Relaxed structures: InLiO

Biaxial strain was applied to InLiO in the (110) plane. Positive strain is tensile. Indices refer to the conventional cell of the ordered crystal (P4/mmm). The atoms and the rest of the lattice relaxed, so that the only stress is the imposed one.

InLiO (P4/mmm), +1.5% biaxial strain in the (110) plane, relaxed in PBEsol (VASP):
{"group": "Cmmm", "cell": {"a": 4.14, "b": 4.282, "c": 4.528}, "sites": [["In", "2b", 0, 0.5, 0], ["Li", "2d", 0, 0, 0.5], ["O", "2c", 0, 0.5, 0.5]]}

InLiO (P4/mmm), +3% biaxial strain in the (110) plane, relaxed in PBEsol (VASP):
{"group": "Cmmm", "cell": {"a": 4.076, "b": 4.345, "c": 4.595}, "sites": [["In", "2b", 0, 0.5, 0], ["Li", "2d", 0, 0, 0.5], ["O", "2c", 0, 0.5, 0.5]]}

InLiO (P4/mmm), +4.5% biaxial strain in the (110) plane, relaxed in PBEsol (VASP):
{"group": "Cmmm", "cell": {"a": 4.019, "b": 4.408, "c": 4.662}, "sites": [["In", "2b", 0, 0.5, 0], ["Li", "2d", 0, 0, 0.5], ["O", "2c", 0, 0.5, 0.5]]}

InLiO (P4/mmm), +4.5% biaxial strain in the (110) plane, other dimensions held, relaxed in PBEsol (VASP):
{"group": "Cmmm", "cell": {"a": 4.219, "b": 4.408, "c": 4.662}, "sites": [["In", "2b", 0, 0.5, 0], ["Li", "2d", 0, 0, 0.5], ["O", "2c", 0, 0.5, 0.5]]}
